Trigonal Ru3PtRh2 from first principles

This crystal was built from Ru3IrRh2 (P3m1; itself made from Ru by substitution) by replacing Ir by Pt.

The geometry is from LDA (GPAW, 650 eV cutoff) under symmetry constraints. Values from the machine-learned potential MACE-MPA-0 follow a separate relaxation.

Computing times, on virtual CPUs of a shared server
Method | k-points | One run
LDA (GPAW) | 15×15×3 | 1.9 min on 4 CPUs
r2SCAN (VASP) | 15×15×3 | not given
MACE-MPA-0 | n/a | under 1 s on 1 CPU
One run is the wall time to compute the 6-atom cell from scratch, at fixed geometry with those k-points, plus any analysis of its bands, orbitals and charges, which differs between methods.

The density of states is a broadened average over interpolated bands, and can be 20% or more from the value at the Fermi level itself.

Formation energy (eV/atom): LDA gives 0.011, MACE-MPA-0 gives 0.014
Volume per atom (Å³): LDA gives 13.42, MACE-MPA-0 gives 14.22
Bulk modulus (GPa): MACE-MPA-0 gives 297
Density of states at E_F (states/eV per atom): LDA gives 1.16

It has no band gap in LDA, and the states at the Fermi level are mainly Ru d and Rh d.

At 0 K, MACE-MPA-0 finds no imaginary vibration at the zone centre.

The crystal is trigonal (P3m1). Its primitive cell in extended XYZ format, in Å:
6
Lattice="2.6842 0 0 -1.3421 2.3246 0 0 0 12.9071" pbc="T T T"
Ru 0 0 3.19
Ru 1.342 0.775 9.801
Ru 0 0 11.827
Rh 1.342 0.775 1.062
Rh 1.342 0.775 5.273
Pt 0 0 7.568